Relaxed structures: V6FeIr

In V6FeIr, a fraction x of the V atoms was replaced by Ta. Every composition used one cell of 8 atoms with 6 of these sites, and the atoms and the lattice relaxed.

V6FeIr (Pm-3), relaxed in PBEsol (our DFT code):
{"group": "Pm-3", "cell": {"a": 4.665}, "sites": [["Fe", "1a", 0, 0, 0], ["Ir", "1b", 0.5, 0.5, 0.5], ["V", "6f", 0, 0.5, 0.2448]]}

V6FeIr (Pm-3), relaxed in BEEF-vdW (VASP):
{"group": "Pm-3", "cell": {"a": 4.724}, "sites": [["Fe", "1a", 0, 0, 0], ["Ir", "1b", 0.5, 0.5, 0.5], ["V", "6f", 0, 0.5, 0.2453]]}

V6FeIr (Pm-3), relaxed in r2SCAN+rVV10 (our DFT code):
{"group": "Pm-3", "cell": {"a": 4.679}, "sites": [["Fe", "1a", 0, 0, 0], ["Ir", "1b", 0.5, 0.5, 0.5], ["V", "6f", 0, 0.5, 0.245]]}

V6FeIr (Pm-3), relaxed in HSE06 (our DFT code):
{"group": "Pm-3", "cell": {"a": 4.663}, "sites": [["Fe", "1a", 0, 0, 0], ["Ir", "1b", 0.5, 0.5, 0.5], ["V", "6f", 0, 0.5, 0.245]]}

Ta2V4FeIr (Pm), relaxed in r2SCAN+rVV10 (our DFT code):
{"group": "Pm", "cell": {"a": 4.833, "b": 4.797, "c": 4.858, "beta": 90.12}, "sites": [["Fe", "1a", 0.9983, 0, 0.0037], ["Ir", "1b", 0.5046, 0.5, 0.4961], ["Ta", "1a", 0.5047, 0, 0.7523], ["Ta", "1b", 0.2408, 0.5, 0.002], ["V", "1a", 0.5041, 0, 0.2491], ["V", "1b", 0.7492, 0.5, 0.003], ["V", "2c", 0.9991, 0.2456, 0.4968]]}

Ta2V4FeIr (Pm), relaxed in HSE06 (our DFT code):
{"group": "Pm", "cell": {"a": 4.828, "b": 4.781, "c": 4.857, "beta": 90.16}, "sites": [["Fe", "1a", 0.9989, 0, 0.0033], ["Ir", "1b", 0.5048, 0.5, 0.4958], ["Ta", "1a", 0.5057, 0, 0.7529], ["Ta", "1b", 0.2397, 0.5, 0.0021], ["V", "1a", 0.5044, 0, 0.2497], ["V", "1b", 0.7475, 0.5, 0.0031], ["V", "2c", 0.9995, 0.2461, 0.4965]]}

Ta3V3FeIr (R3), relaxed in PBEsol (our DFT code):
{"group": "R3", "cell": {"a": 6.893, "c": 8.481}, "sites": [["Fe", "3a", 0, 0, 0.0011], ["Ir", "3a", 0, 0, 0.4969], ["Ta", "9b", 0.0044, 0.7494, 0.751], ["V", "9b", 0.0001, 0.2478, 0.2497]]}

Ta3V3FeIr (R3), relaxed in BEEF-vdW (VASP):
{"group": "R3", "cell": {"a": 6.979, "c": 8.585}, "sites": [["Fe", "3a", 0, 0, 0.0011], ["Ir", "3a", 0, 0, 0.4969], ["Ta", "9b", 0.004, 0.7494, 0.7509], ["V", "9b", 0.0001, 0.2476, 0.2497]]}

Ta3V3FeIr (R3), relaxed in r2SCAN+rVV10 (our DFT code):
{"group": "R3", "cell": {"a": 6.911, "c": 8.504}, "sites": [["Fe", "3a", 0, 0, 0.0008], ["Ir", "3a", 0, 0, 0.497], ["Ta", "9b", 0.0042, 0.7493, 0.751], ["V", "9b", 0.0855, 0.4188, 0.9164]]}

Ta3V3FeIr (R3), relaxed in HSE06 (our DFT code):
{"group": "R3", "cell": {"a": 6.904, "c": 8.508}, "sites": [["Fe", "3a", 0, 0, 0.0001], ["Ir", "3a", 0, 0, 0.4968], ["Ta", "9b", 0.0048, 0.7492, 0.7509], ["V", "9b", 0.0008, 0.2484, 0.2502]]}

Ta5VFeIr (Pmm2), relaxed in PBEsol (our DFT code):
{"group": "Pmm2", "cell": {"a": 5.035, "b": 5.051, "c": 4.957}, "sites": [["Fe", "1a", 0, 0, 0.9989], ["Ir", "1d", 0.5, 0.5, 0.4988], ["Ta", "1b", 0, 0.5, 0.7537], ["Ta", "2e", 0.2474, 0, 0.4978], ["Ta", "2h", 0.5, 0.249, 0.0019], ["V", "1b", 0, 0.5, 0.2493]]}

Ta5VFeIr (Pmm2), relaxed in r2SCAN+rVV10 (our DFT code):
{"group": "Pmm2", "cell": {"a": 5.045, "b": 5.061, "c": 4.972}, "sites": [["Fe", "1a", 0, 0, 0.9987], ["Ir", "1d", 0.5, 0.5, 0.4987], ["Ta", "1b", 0, 0.5, 0.7535], ["Ta", "2e", 0.2474, 0, 0.4979], ["Ta", "2h", 0.5, 0.249, 0.0019], ["V", "1b", 0, 0.5, 0.2494]]}

Ta5VFeIr (Pmm2), relaxed in HSE06 (our DFT code):
{"group": "Pmm2", "cell": {"a": 5.048, "b": 5.069, "c": 4.97}, "sites": [["Fe", "1a", 0, 0, 0.9978], ["Ir", "1d", 0.5, 0.5, 0.4986], ["Ta", "1b", 0, 0.5, 0.7533], ["Ta", "2e", 0.2476, 0, 0.498], ["Ta", "2h", 0.5, 0.2492, 0.0019], ["V", "1b", 0, 0.5, 0.2507]]}

Ta6FeIr (Pm-3), relaxed in PBEsol (our DFT code):
{"group": "Pm-3", "cell": {"a": 5.072}, "sites": [["Fe", "1a", 0, 0, 0], ["Ir", "1b", 0.5, 0.5, 0.5], ["Ta", "6f", 0, 0.5, 0.2484]]}

Ta6FeIr (Pm-3), relaxed in BEEF-vdW (VASP):
{"group": "Pm-3", "cell": {"a": 5.132}, "sites": [["Fe", "1a", 0, 0, 0], ["Ir", "1b", 0.5, 0.5, 0.5], ["Ta", "6f", 0, 0.5, 0.2485]]}

Ta6FeIr (Pm-3), relaxed in r2SCAN+rVV10 (our DFT code):
{"group": "Pm-3", "cell": {"a": 5.083}, "sites": [["Fe", "1a", 0, 0, 0], ["Ir", "1b", 0.5, 0.5, 0.5], ["Ta", "6f", 0, 0.5, 0.2484]]}

Ta6FeIr (Pm-3), relaxed in HSE06 (our DFT code):
{"group": "Pm-3", "cell": {"a": 5.088}, "sites": [["Fe", "1a", 0, 0, 0], ["Ir", "1b", 0.5, 0.5, 0.5], ["Ta", "6f", 0, 0.5, 0.2487]]}
